Computed properties of TaNb3V2C3 (P3m1)

This crystal was built from TaNb3W2C3 (P3m1; itself made from Nb2C by substitution) by replacing W by V.

How was it computed?
Our DFT code relaxed the cell in r2SCAN, with our DFT code's soft PAW datasets, plane waves to 500 eV, Gaussian smearing of 0.1 eV. That geometry also served for the hybrid HSE06 (our DFT code). A copy was also relaxed with PBEsol (our DFT code) and the machine-learned potential PET-MAD-S 1.6.

Computing times, on virtual CPUs of a shared Intel Xeon server
Method | k-points | One run
r2SCAN (our DFT code) | 13×13×3 | 2.5 min on 1 CPU
PBEsol (our DFT code) | 13×13×3 | 89 s on 1 CPU
OFR2 (VASP) | 13×13×3 | not given
r2SCAN+rVV10+SOC (our DFT code) | 13×13×3 | 2.5 min on 12 CPUs
HSE06 (our DFT code) | 12×12×3 | 3.5 min on 8 CPUs
PET-MAD-S 1.6 | n/a | under 1 s on 1 CPU
One run is the wall time to compute the 9-atom cell from scratch, at fixed geometry with those k-points, plus any analysis of its bands, orbitals and charges, which differs between methods.

The formation energy's elemental references include diamond-cubic C. HSE06 tends to make a metal's bands too wide and its moments too large, so a GGA is often nearer to measurement. The density of states is a broadened average over interpolated bands, and can be 20% or more from the value at the Fermi level itself.

Where are the atoms?
The crystal is trigonal (P3m1). Its primitive cell in fractional coordinates:
a, b, c = 3.058, 3.058, 14.457 Å; α, β, γ = 90°, 90°, 120°
C 0 0 0.0064
C 0 0 0.3286
C 0 0 0.6548
Nb 0.3333 0.6667 0.4181
Nb 0.6667 0.3333 0.9177
Nb 0.3333 0.6667 0.7448
Ta 0.3333 0.6667 0.0933
V 0.6667 0.3333 0.255
V 0.6667 0.3333 0.5812

What does the calculation predict?
Property | r2SCAN | HSE06 | PBEsol | PET-MAD-S 1.6
Formation energy (eV/atom) | −0.578 | n/a | −0.515 | −0.576
Volume per atom (Å³) | 13.00 | n/a | 12.75 | 13.03
Bulk modulus (GPa) | n/a | n/a | n/a | 204
Density of states at E_F (states/eV per atom) | 0.38 | 0.27 | 0.52 | n/a
Highest phonon at Γ (cm⁻¹) | n/a | n/a | 672 | 626

It has no band gap in r2SCAN, and the states at the Fermi level are mainly V d and Nb d. It has none in HSE06 either.

What is known of its stability?
At 0 K, PET-MAD-S 1.6 finds no imaginary vibration in a supercell of 36 atoms.